Relaxed structures: Ta4WRu

Superlattices of Ta4WRu and Hf4WRu were built with (100) interfaces. Each has n planes of Ta and then n of Hf, and n was varied. Each stands free: its atoms and lattice relaxed, so the two kinds of layer share one in-plane lattice. The two pure crystals are given unstrained, in the same structure.

Ta4WRu (P4/mmm), relaxed in PBEsol (VASP):
{"group": "P4/mmm", "cell": {"a": 3.189, "c": 9.747}, "sites": [["Ru", "1d", 0.5, 0.5, 0.5], ["Ta", "2g", 0, 0, 0.3394], ["Ta", "2h", 0.5, 0.5, 0.1637], ["W", "1a", 0, 0, 0]]}

Hf2Ta2WRu (P4/mmm), 1 + 1 superlattice, relaxed in PBEsol (VASP):
{"group": "P4/mmm", "cell": {"a": 3.227, "c": 10.016}, "sites": [["Hf", "2g", 0, 0, 0.342], ["Ru", "1d", 0.5, 0.5, 0.5], ["Ta", "2h", 0.5, 0.5, 0.1553], ["W", "1a", 0, 0, 0]]}

Hf2Ta2WRu (Pmm2), 2 + 2 superlattice, relaxed in PBEsol (VASP):
{"group": "Pmm2", "cell": {"a": 3.222, "b": 9.986, "c": 6.48}, "sites": [["Hf", "2g", 0, 0.3452, 0.998], ["Hf", "2h", 0.5, 0.1589, 0.2524], ["Ru", "1d", 0.5, 0.5, 0.2591], ["Ru", "1d", 0.5, 0.5, 0.7429], ["Ta", "2g", 0, 0.3426, 0.5029], ["Ta", "2h", 0.5, 0.1614, 0.7464], ["W", "1a", 0, 0, 0.5101], ["W", "1a", 0, 0, 0.9884]]}

Hf4WRu (P4/mmm), relaxed in PBEsol (VASP):
{"group": "P4/mmm", "cell": {"a": 3.281, "c": 10.308}, "sites": [["Hf", "2g", 0, 0, 0.3496], ["Hf", "2h", 0.5, 0.5, 0.1542], ["Ru", "1d", 0.5, 0.5, 0.5], ["W", "1a", 0, 0, 0]]}
